Computed properties of Ti4Ni3Pt3 (C2/m)

Ti4Ni3Pt3 was derived from Ti2Pd3 (Cmcm) by replacing Pd by Pt, then making a 2 + 2 superlattice of Pt and Ni (001) planes.

r2SCAN: meta-GGA DFT (our DFT code), gave the structure
HSE06: hybrid DFT (our DFT code), relaxed for itself
PBEsol: plane-wave DFT (our DFT code), relaxed for itself

Computing times, on virtual CPUs of a shared AMD EPYC server
Method | k-points | One run
r2SCAN (our DFT code) | 7×7×4 | 2.3 min on 2 CPUs
r2SCAN (VASP) | 7×7×4 | not given
PBEsol (our DFT code) | 7×7×4 | 90 s on 2 CPUs
r2SCAN (our DFT code, second run) | 7×7×4 | 83 s on 2 CPUs
HSE06 (our DFT code) | 7×7×4 | 1.9 min on 16 CPUs
One run is the wall time to compute the 20-atom cell from scratch, at fixed geometry with those k-points, plus any analysis of its bands, orbitals and charges, which differs between methods.

The properties listed below are for a state with no moment on Ni. HSE06 tends to make a metal's bands too wide and its moments too large, so a GGA is often nearer to measurement. The density of states is a broadened average over interpolated bands, and can be 20% or more from the value at the Fermi level itself.

{"space_group": "C2/m (No. 12)", "abc_angstrom": [4.614, 13.966, 8.849], "angles": [90, 94.21, 90], "sites": [["Ti", "8j", 0.28, 0.3925, 0.1111], ["Ti", "8j", 0.2503, 0.1088, 0.361], ["Ni", "4i", 0.3358, 0, 0.1206], ["Pt", "4i", 0.2614, 0, 0.6163], ["Ni", "8j", 0.3216, 0.1995, 0.116], ["Pt", "8j", 0.2456, 0.3044, 0.363]]}

Formation energy (eV/atom): r2SCAN gives −0.699, HSE06 gives −0.741, PBEsol gives −0.673
Volume per atom (Å³): r2SCAN gives 14.22, HSE06 gives 14.16, PBEsol gives 13.98
Density of states within 0.4 eV of E_F (states/eV per atom): r2SCAN gives 0.66, HSE06 gives 0.38, PBEsol gives 0.77

It has no band gap in r2SCAN, and the states at the Fermi level are mainly Ti d and Ni d. It has none in HSE06 either. The force field EAM has no result, as it relaxes the crystal to another structure.

At 0 K, the machine-learned potential MACE-MPA-0 finds no imaginary vibration in a supercell of 40 atoms.